Crystal record: Co2PdPt (P-1)

This crystal was modelled from CoPt (Cmcm) by replacing 50% of the Pt by Pd in an ordered pattern.

How was it computed?
The geometry is from PBEsol (VASP, 450 eV cutoff) under symmetry constraints. Single-point runs followed with r2SCAN (VASP). Values from the machine-learned potential PET-OMat-S follow a separate relaxation.

Computing times, on virtual CPUs of a shared Intel Xeon server
Method | k-points | One run
PBEsol (VASP) | 8×8×7 | not given
r2SCAN (VASP) | 8×8×7 | not given
PET-OMat-S | n/a | under 1 s on 1 CPU
PBEsol+DMFT (w2dynamics) | 8×8×8 | 11 min on 16 CPUs
One run is the wall time to compute the 8-atom cell from scratch, at fixed geometry with those k-points, plus any analysis of its bands, orbitals and charges, which differs between methods. DMFT's k-points and times are for primitive cells, which can have fewer atoms, and one run covers its bands and all the iterations of its loop.

The density of states is a broadened average over interpolated bands, and can be 20% or more from the value at the Fermi level itself. The spins were started parallel, and another order may lie lower.

What does the calculation predict?
Property | Method and value
Spin moment per atom (μB) | PBEsol gives 1.11, r2SCAN gives 1.21
Volume per atom (Å³) | PBEsol gives 12.81, PET-OMat-S gives 13.40
Bulk modulus (GPa) | PET-OMat-S gives 181
Density of states within 0.4 eV of E_F (states/eV per atom) | PBEsol gives 1.04, r2SCAN gives 0.80

It has no band gap in PBEsol, and the states at the Fermi level are mainly Co d. Dynamical mean-field theory (PBEsol+DMFT in w2dynamics; U = 7.3 eV and J = 0.88 eV on Co d; U = 5.1 eV and J = 0.7 eV on Pd d) describes the paramagnet at 600 K. Such results depend on U and J. The paramagnet is a metal whose quasiparticles are damped, so its mass enhancement is rough. It has a mass enhancement of 3.4 and unscreened d moments of up to 1.5 μB.

What is known of its stability?
At 0 K, PET-OMat-S finds no imaginary vibration in a supercell of 64 atoms.

Where are the atoms?
The crystal is triclinic (P-1). Its primitive cell in POSCAR format:
Co2PdPt
1.0
2.6439 0.0009 4.0042
-2.644 -0.0008 4.0042
1.3204 -4.8409 0
Co Pd Pt
4 2 2
Direct
0.4087 0.3409 0.8749
0.9053 0.8453 0.8712
0.5913 0.6591 0.1251
0.0947 0.1547 0.1288
0.5393 0.2115 0.345
0.4607 0.7885 0.655
0.04 0.7094 0.3382
0.96 0.2906 0.6618